Relaxed structures: LuS

In LuS, a fraction x of the S atoms was replaced by Se. Every composition used one cell of 8 atoms with 4 of these sites, and the atoms and the lattice relaxed.

LuS (Fm-3m), relaxed in r2SCAN (our DFT code):
{"group": "Fm-3m", "cell": {"a": 5.36}, "sites": [["Lu", "4a", 0, 0, 0], ["S", "4b", 0, 0, 0.5]]}

LuS (Fm-3m), relaxed in SOGGA (VASP):
{"group": "Fm-3m", "cell": {"a": 5.295}, "sites": [["Lu", "4a", 0, 0, 0], ["S", "4b", 0, 0, 0.5]]}

LuS (Fm-3m), relaxed in vdW-DF-cx (SIESTA):
{"group": "Fm-3m", "cell": {"a": 5.336}, "sites": [["Lu", "4a", 0, 0, 0], ["S", "4b", 0, 0, 0.5]]}

Lu4SeS3 (Pm-3m), relaxed in r2SCAN (our DFT code):
{"group": "Pm-3m", "cell": {"a": 5.426}, "sites": [["Lu", "1a", 0, 0, 0], ["Lu", "3c", 0, 0.5, 0.5], ["S", "3d", 0, 0, 0.5], ["Se", "1b", 0.5, 0.5, 0.5]]}

Lu4SeS3 (Pm-3m), relaxed in PBEsol (our DFT code):
{"group": "Pm-3m", "cell": {"a": 5.372}, "sites": [["Lu", "1a", 0, 0, 0], ["Lu", "3c", 0, 0.5, 0.5], ["S", "3d", 0, 0, 0.5], ["Se", "1b", 0.5, 0.5, 0.5]]}

Lu4SeS3 (Pm-3m), relaxed in SOGGA (VASP):
{"group": "Pm-3m", "cell": {"a": 5.36}, "sites": [["Lu", "1a", 0, 0, 0], ["Lu", "3c", 0, 0.5, 0.5], ["S", "3d", 0, 0, 0.5], ["Se", "1b", 0.5, 0.5, 0.5]]}

Lu4SeS3 (Pm-3m), relaxed in HSE06 (our DFT code):
{"group": "Pm-3m", "cell": {"a": 5.442}, "sites": [["Lu", "1a", 0, 0, 0], ["Lu", "3c", 0, 0.5, 0.5], ["S", "3d", 0, 0, 0.5], ["Se", "1b", 0.5, 0.5, 0.5]]}

Lu2SeS (P4/mmm), relaxed in r2SCAN (our DFT code):
{"group": "P4/mmm", "cell": {"a": 3.881, "c": 5.488}, "sites": [["Lu", "1a", 0, 0, 0], ["Lu", "1d", 0.5, 0.5, 0.5], ["S", "1c", 0.5, 0.5, 0], ["Se", "1b", 0, 0, 0.5]]}

Lu2SeS (P4/mmm), relaxed in PBEsol (our DFT code):
{"group": "P4/mmm", "cell": {"a": 3.843, "c": 5.434}, "sites": [["Lu", "1a", 0, 0, 0], ["Lu", "1d", 0.5, 0.5, 0.5], ["S", "1c", 0.5, 0.5, 0], ["Se", "1b", 0, 0, 0.5]]}

Lu2SeS (P4/mmm), relaxed in SOGGA (VASP):
{"group": "P4/mmm", "cell": {"a": 3.834, "c": 5.422}, "sites": [["Lu", "1a", 0, 0, 0], ["Lu", "1d", 0.5, 0.5, 0.5], ["S", "1c", 0.5, 0.5, 0], ["Se", "1b", 0, 0, 0.5]]}

Lu2SeS (P4/mmm), relaxed in HSE06 (our DFT code):
{"group": "P4/mmm", "cell": {"a": 3.892, "c": 5.505}, "sites": [["Lu", "1a", 0, 0, 0], ["Lu", "1d", 0.5, 0.5, 0.5], ["S", "1c", 0.5, 0.5, 0], ["Se", "1b", 0, 0, 0.5]]}

Lu2SeS (P4/mmm), relaxed in vdW-DF-cx (SIESTA):
{"group": "P4/mmm", "cell": {"a": 3.869, "c": 5.471}, "sites": [["Lu", "1a", 0, 0, 0], ["Lu", "1d", 0.5, 0.5, 0.5], ["S", "1c", 0.5, 0.5, 0], ["Se", "1b", 0, 0, 0.5]]}

Lu4Se3S (Pm-3m), relaxed in r2SCAN (our DFT code):
{"group": "Pm-3m", "cell": {"a": 5.548}, "sites": [["Lu", "1b", 0.5, 0.5, 0.5], ["Lu", "3d", 0, 0, 0.5], ["S", "1a", 0, 0, 0], ["Se", "3c", 0, 0.5, 0.5]]}

Lu4Se3S (Pm-3m), relaxed in PBEsol (our DFT code):
{"group": "Pm-3m", "cell": {"a": 5.494}, "sites": [["Lu", "1b", 0.5, 0.5, 0.5], ["Lu", "3d", 0, 0, 0.5], ["S", "1a", 0, 0, 0], ["Se", "3c", 0, 0.5, 0.5]]}

Lu4Se3S (Pm-3m), relaxed in SOGGA (VASP):
{"group": "Pm-3m", "cell": {"a": 5.481}, "sites": [["Lu", "1b", 0.5, 0.5, 0.5], ["Lu", "3d", 0, 0, 0.5], ["S", "1a", 0, 0, 0], ["Se", "3c", 0, 0.5, 0.5]]}

Lu4Se3S (Pm-3m), relaxed in HSE06 (our DFT code):
{"group": "Pm-3m", "cell": {"a": 5.564}, "sites": [["Lu", "1b", 0.5, 0.5, 0.5], ["Lu", "3d", 0, 0, 0.5], ["S", "1a", 0, 0, 0], ["Se", "3c", 0, 0.5, 0.5]]}

LuSe (Fm-3m), relaxed in r2SCAN (our DFT code):
{"group": "Fm-3m", "cell": {"a": 5.606}, "sites": [["Lu", "4a", 0, 0, 0], ["Se", "4b", 0, 0, 0.5]]}

LuSe (Fm-3m), relaxed in SOGGA (VASP):
{"group": "Fm-3m", "cell": {"a": 5.539}, "sites": [["Lu", "4a", 0, 0, 0], ["Se", "4b", 0, 0, 0.5]]}

LuSe (Fm-3m), relaxed in HSE06 (our DFT code):
{"group": "Fm-3m", "cell": {"a": 5.621}, "sites": [["Lu", "4a", 0, 0, 0], ["Se", "4b", 0, 0, 0.5]]}

LuSe (Fm-3m), relaxed in vdW-DF-cx (SIESTA):
{"group": "Fm-3m", "cell": {"a": 5.593}, "sites": [["Lu", "4a", 0, 0, 0], ["Se", "4b", 0, 0, 0.5]]}
